Tetragonal AuAlTi2O6 from first principles

The starting structure is that of PbZrO3 (Pm-3m), with Pb replaced by equal parts of Au and Al and Zr replaced by Ti in one ordered arrangement.

How was it computed?
r2SCAN: meta-GGA DFT (our DFT code), gave the structure
PBEsol: plane-wave DFT (our DFT code), relaxed for itself
MACE-MPA-0: machine-learned potential, relaxed for itself
HSEsol: hybrid DFT (our DFT code), relaxed for itself

Computing times, on virtual CPUs of a shared Intel Xeon server
Method | k-points | One run
r2SCAN (our DFT code) | 9×9×5 | 2.5 min on 1 CPU
r2SCAN (VASP) | 9×9×5 | not given
PBEsol (our DFT code) | 9×9×5 | 1.8 min on 1 CPU
OFR2 (VASP) | 9×9×5 | not given
r2SCAN (our DFT code, second run) | 9×9×5 | 65 s on 1 CPU
HSE06 (our DFT code) | 9×9×5 | 4.3 min on 16 CPUs
HSEsol (our DFT code) | 9×9×5 | 3.4 min on 16 CPUs
MACE-MPA-0 | n/a | 1 s on 1 CPU
One run is the wall time to compute the 10-atom cell from scratch, at fixed geometry with those k-points, plus any analysis of its bands, orbitals and charges, which differs between methods.

A machine-learned potential finds that this structure, once disturbed, distorts and gains at least 481 meV per atom. HSEsol tends to make a metal's bands too wide and its moments too large, so a GGA is often nearer to measurement. HSEsol is HSE06's screened hybrid on PBEsol in place of PBE. The density of states is a broadened average over interpolated bands, and can be 20% or more from the value at the Fermi level itself. A review of the runs doubts the density of states, as the average over energy may be far from the value at the Fermi level itself, and can even change the other way.

Where are the atoms?
Tetragonal, P4/mmm (No. 123), with a = 3.811 Å, c = 7.567 Å
O 1a (0, 0, 0), 4i (0, 1/2, 0.309), 1b (0, 0, 1/2)
Al 1d (1/2, 1/2, 1/2)
Ti 2g (0, 0, 0.262)
Au 1c (1/2, 1/2, 0)

What is known of its stability?
At 0 K, PBEsol finds it unstable, with imaginary vibration at the zone centre (down to 355i cm⁻¹).

What does the calculation predict?
Formation energy (eV/atom): r2SCAN gives −2.018, PBEsol gives −1.887, MACE-MPA-0 gives −1.954
Volume per atom (Å³): r2SCAN gives 10.99, PBEsol gives 10.89, MACE-MPA-0 gives 11.15, HSEsol gives 10.64
Density of states at E_F (states/eV per atom): r2SCAN gives 0.18, PBEsol gives 0.23
Highest phonon at Γ (cm⁻¹): PBEsol gives 893, MACE-MPA-0 gives 831

It has no band gap in r2SCAN, and the states at the Fermi level are mainly O p.